Relaxed structures: MgSnO2

One point defect at a time was put into MgSnO2: O vacancy (next to 4 Sn); Mg vacancy (4-fold site). The perfect cell has 32 atoms. Its lattice was held, and the atoms relaxed.

MgSnO2 (P21/m), relaxed in PBE+D3(BJ) (VASP):
{"group": "P2_1/m", "cell": {"a": 7.21, "b": 4.117, "c": 9.316, "beta": 108.22}, "sites": [["Mg", "2e", 0.1368, 0.25, 0.0619], ["Mg", "2e", 0.3628, 0.75, 0.9768], ["O", "2e", 0.0292, 0.75, 0.4139], ["O", "2e", 0.146, 0.75, 0.0775], ["O", "2e", 0.159, 0.25, 0.2843], ["O", "2e", 0.3533, 0.25, 0.9781], ["Sn", "2e", 0.1055, 0.75, 0.6574], ["Sn", "2e", 0.2899, 0.75, 0.3322]]}

A neutral O vacancy (next to 4 Sn) in MgSnO2 (P21/m), 32-atom cell, relaxed in PBE+D3(BJ) (VASP):
31
Lattice="0 8.2337 0 7.2047 -4.1168 -0.2783 -3.2529 0 -8.7298" pbc="T T T"
O -0.643 -1.039 -8.634
Mg -0.584 1.029 -8.61
O -0.643 3.097 -8.634
Mg -0.573 5.146 -8.637
Mg 3.21 -3.088 -8.436
Mg 3.19 1.029 -8.445
O 3.176 -1.028 -8.311
O 3.176 3.086 -8.311
O 3.8 -3.088 -6.491
O 3.771 1.029 -6.504
Sn 2.981 -1.051 -6.053
Sn 2.981 3.11 -6.053
Sn -1.356 5.146 -5.728
Sn -1.271 1.029 -5.639
O 5.106 -1.018 -5.374
O 5.106 3.076 -5.374
O -1.246 5.146 -3.545
Sn 5.291 -1.077 -3.239
Sn 5.291 3.135 -3.239
Sn 0.898 1.029 -3.116
Sn 0.932 5.146 -3.015
O 0.175 3.078 -2.547
O 0.175 7.214 -2.547
O 0.808 1.029 -0.757
O 0.802 5.146 -0.763
Mg 0.794 3.072 -0.616
Mg 0.794 7.22 -0.616
Mg 4.518 -1.033 -0.312
O 4.585 1.029 -0.343
Mg 4.518 3.091 -0.312
O 4.597 5.146 -0.307

A neutral Mg vacancy (4-fold site) in MgSnO2 (P21/m), 32-atom cell, relaxed in PBE+D3(BJ) (VASP):
31
Lattice="0 8.2337 0 7.2047 -4.1168 -0.2783 -3.2529 0 -8.7298" pbc="T T T"
Mg 3.129 -3.088 -8.563
Mg -0.61 1.029 -8.622
Mg 3.012 1.029 -8.586
O 3.04 -1.025 -8.299
O 3.04 3.084 -8.299
O -0.744 -0.859 -8.164
O -0.744 2.918 -8.164
O 3.878 1.029 -6.666
O 3.749 -3.088 -6.588
Sn 3.038 -0.973 -6.101
Sn 3.038 3.032 -6.101
Sn -1.179 5.146 -6.085
Sn -1.435 1.029 -5.757
O 5.153 -1.087 -5.432
O 5.153 3.146 -5.432
O -1.039 1.029 -3.671
O -1.031 5.146 -3.656
Sn 5.437 -0.965 -3.264
Sn 5.437 3.024 -3.264
Sn 1.063 1.029 -2.918
Sn 1.058 5.146 -2.898
O 0.299 3.06 -2.483
O 0.299 7.232 -2.483
O 0.647 5.146 -0.8
O 0.811 1.029 -0.748
O 4.591 5.146 -0.574
O 4.456 1.029 -0.546
Mg 0.845 3.182 -0.44
Mg 0.845 7.11 -0.44
Mg 4.277 -1.195 -0.227
Mg 4.277 3.253 -0.227
